Monoclinic Ni2GeSi from first principles

The starting structure is that of NiSi (Pnma), with 1/2 of the Si replaced by Ge in one ordered arrangement.

Structure relaxed by PBE in a DFT program. Relaxed separately: the machine-learned potential PET-OMat-S.

Computing times, on virtual CPUs of a shared Intel Xeon (Granite Rapids) server
Method | k-points | One run
PBE | 7×11×6 | 84 s on 2 CPUs
r2SCAN | 7×11×6 | 3.5 min on 1 CPU
PET-OMat-S | n/a | under 1 s on 1 CPU
One run is the wall time to compute the 8-atom cell from scratch, at fixed geometry with those k-points, plus any analysis of its bands, orbitals and charges, which differs between methods.

The density of states is a broadened average over interpolated bands, and can be 20% or more from the value at the Fermi level itself. The properties listed below are for a state with no moment on Ni.

Property | Method and value
Formation energy (eV/atom) | PBE gives −0.400, PET-OMat-S gives −0.378
Volume per atom (Å³) | PBE gives 12.98, PET-OMat-S gives 12.89
Bulk modulus (GPa) | PET-OMat-S gives 146
Density of states at E_F (states/eV per atom) | PBE gives 0.27

It has no band gap in PBE.

At 0 K, PET-OMat-S finds no imaginary vibration in a supercell of 32 atoms.

The crystal is monoclinic, P21/m (No. 11), with a = 5.291 Å, b = 3.406 Å, c = 5.764 Å, β = 90.1°. Its sites are Si 2e (0.184, 1/4, 0.421); Ni 2e (0.512, 1/4, 0.679), 2e (0.001, 1/4, 0.798); Ge 2e (0.687, 1/4, 0.089).